Relaxed structures: MgCoGa2

Films of MgCoGa2 with (010) faces were cut to different thicknesses. Each has the bulk's composition, and bare surfaces. Indices refer to the conventional cell of the ordered crystal (P21/c). The in-plane lattice was held at the bulk's, and all atoms relaxed.

MgCoGa2 (P21/c), relaxed in PBEsol:
{"group": "P2_1/c", "cell": {"a": 5.093, "b": 7.155, "c": 7.95, "beta": 125.44}, "sites": [["Co", "4e", 0.2913, 0.1042, 0.6941], ["Ga", "4e", 0.2163, 0.7218, 0.0785], ["Ga", "4e", 0.3869, 0.141, 0.0345], ["Mg", "4e", 0.1813, 0.0436, 0.2972]]}

The (010) surface of MgCoGa2 (P21/c), 3.6 Å film, relaxed in r2SCAN:
8
Lattice="5.113 0.0083 0 -0.4757 6.4737 0 0 0 16.174" pbc="T T F"
Ga 3.864 5.799 6.499
Mg 1.986 1.055 7.082
Ga 4.056 3.357 7.148
Co 4.552 1.183 7.799
Co 0.085 5.299 8.375
Ga 0.582 3.125 9.026
Mg 2.652 5.427 9.092
Ga 0.773 0.683 9.675

The (010) surface of MgCoGa2 (P21/c), 3.6 Å film, relaxed in PBEsol:
8
Lattice="5.0934 0.0004 0 -0.484 6.4773 0 0 0 16.174" pbc="T T F"
Ga 3.763 5.824 6.525
Mg 1.934 0.903 7.009
Ga 3.713 3.387 7.544
Co 4.526 1.201 7.881
Co 0.083 5.276 8.293
Ga 0.897 3.09 8.63
Mg 2.676 5.574 9.165
Ga 0.846 0.653 9.649

The (010) surface of MgCoGa2 (P21/c), 7.1 Å film, relaxed in r2SCAN:
16
Lattice="5.113 0.0083 0 -0.4757 6.4737 0 0 0 19.7483" pbc="T T F"
Ga 4.568 0.559 6.46
Ga 4.499 3.137 6.882
Co -0.018 5.283 7.523
Mg 1.879 1.246 7.765
Mg 2.623 5.04 8.155
Co 4.427 1.278 8.744
Ga 0.435 3.425 9.168
Ga 0.137 5.96 9.737
Ga 2.931 2.727 10.011
Ga 3.23 0.192 10.58
Co 1.633 4.511 11.005
Mg 0.304 1.799 11.593
Mg 4.197 4.487 11.984
Co 2.776 2.05 12.225
Ga 1.704 6.37 12.867
Ga 1.774 3.792 13.288

The (010) surface of MgCoGa2 (P21/c), 7.1 Å film, relaxed in PBEsol:
16
Lattice="5.0934 0.0004 0 -0.484 6.4773 0 0 0 19.7483" pbc="T T F"
Ga 4.533 0.509 6.46
Ga 4.436 3.124 6.937
Co -0.015 5.278 7.558
Mg 1.874 1.255 7.76
Mg 2.601 5.04 8.163
Co 4.423 1.278 8.734
Ga 0.44 3.439 9.194
Ga 0.145 5.988 9.763
Ga 2.934 2.749 9.986
Ga 3.229 0.2 10.555
Co 1.635 4.516 11.014
Mg 0.296 1.801 11.585
Mg 4.179 4.494 11.988
Co 2.774 2.04 12.191
Ga 1.647 6.363 12.811
Ga 1.744 3.747 13.289

The (010) surface of MgCoGa2 (P21/c), 10.7 Å film, relaxed in r2SCAN:
24
Lattice="5.113 0.0083 0 -0.4757 6.4737 0 0 0 23.3225" pbc="T T F"
Ga 4.621 0.646 6.515
Ga 4.568 3.205 6.733
Co 0.059 5.316 7.473
Mg 1.965 1.257 7.783
Mg 2.723 5.059 8.175
Co 4.516 1.27 8.824
Ga 0.52 3.449 9.057
Ga 0.213 5.923 9.709
Ga 3.074 2.754 10.043
Ga 3.28 0.186 10.621
Co 1.714 4.484 10.96
Mg 0.454 1.934 11.326
Mg 4.183 4.548 11.997
Co 2.924 1.998 12.363
Ga 1.357 6.296 12.701
Ga 1.564 3.728 13.279
Ga 4.424 0.559 13.614
Ga 4.117 3.033 14.265
Co 0.121 5.212 14.499
Mg 1.914 1.423 15.148
Mg 2.673 5.225 15.54
Co 4.579 1.167 15.849
Ga 0.069 3.277 16.59
Ga 0.017 5.836 16.807

The (010) surface of MgCoGa2 (P21/c), 10.7 Å film, relaxed in PBEsol:
24
Lattice="5.0934 0.0004 0 -0.484 6.4773 0 0 0 23.3225" pbc="T T F"
Ga 4.594 0.64 6.531
Ga 4.522 3.218 6.745
Co 0.059 5.33 7.502
Mg 1.961 1.273 7.796
Mg 2.702 5.059 8.198
Co 4.503 1.27 8.838
Ga 0.493 3.463 9.069
Ga 0.203 5.944 9.739
Ga 3.054 2.763 10.043
Ga 3.273 0.187 10.629
Co 1.694 4.485 10.964
Mg 0.455 1.936 11.328
Mg 4.154 4.541 11.994
Co 2.916 1.992 12.359
Ga 1.336 6.29 12.694
Ga 1.555 3.715 13.279
Ga 4.407 0.534 13.583
Ga 4.117 3.015 14.254
Co 0.107 5.208 14.485
Mg 1.907 1.419 15.124
Mg 2.649 5.205 15.527
Co 4.551 1.148 15.82
Ga 0.088 3.26 16.578
Ga 0.016 5.837 16.792
